EuFeCo4 (Immm)

The starting structure is that of LaCo5 (Imm2), with La replaced by Eu, and the Co on one of its sites replaced by Fe.

Method
VASP relaxed the atoms and the lattice in PBE+U, with PBE PAW potentials (Fe_pv, Co, Eu), a 520 eV cutoff, Gaussian smearing of 0.1 eV, U = 6 eV on Eu f and 6×6×6 k-points along the computed cell's own vectors. The spins are collinear and spin–orbit coupling is left out, so no moment has an orbital part. An atom's moment is the part within a sphere round it, so the atoms' moments needn't add up to the cell's. In a test, such moments on V to Ni lay typically 0.2 to 0.4 μB from measured ordered moments.

Computing times, on virtual CPUs of a shared server
Method | k-points | Work | Runs | Total CPU time
PBE+U (VASP) | 6×6×6 | 1 cell of 12 atoms, relaxed | 5 | 22 h
A total includes any relaxation, mostly from another method's geometry, and further runs for band edges, spin states, other properties or references, whose cells and meshes can differ.

The PBE+U formation energy is against the pure elements, each relaxed by the same method, and has no fitted corrections. In a test on known compounds, such values lay typically 0.05 eV per atom from measured enthalpies, and over 0.18 in one case of ten.

Results
Property | Method and value
Net spin moment of the 12-atom cell | PBE+U gives 3.66 μB
Formation energy | PBE+U gives 0.086 eV/atom
Volume | PBE+U gives 14.64 Å³ per atom

In PBE+U the state given has antiparallel spins that don't cancel, and no gap or one of under 0.1 eV. Its spins started with sizes of 3 μB on Fe, 2.5 μB on Co and 7 μB on Eu. The crystal was relaxed from a start with the spin of Eu opposed to those of the 3d metals. No other order was tried, so the true one is left open. The relaxation kept the symmetry of the atoms and their starting spins. Any distortions of under 0.02 Å were then averaged out. The crystal started in the space group Imm2 and ended in Immm.

As the formation energy is positive, the crystal is unstable against its elements in this method.

Structure
The crystal is orthorhombic, Immm (No. 71), with a = 5.113 Å, b = 7.764 Å, c = 8.852 Å. These and the sites are of the conventional cell, and the computed one has 12 atoms.

Element | Site | Position | Spin moment in PBE+U (μB)
Fe | 4i | 0, 0, 0.3348 | 2.71
Co | 4j | 1/2, 0, 0.1687 | 1.73
Co | 4h | 1/2, 0.2475, 0 | 1.61
Co | 8k | 1/4, 1/4, 1/4 | 1.62
Eu | 2a | 0, 0, 0 | −6.74
Eu | 2d | 0, 1/2, 0 | −6.74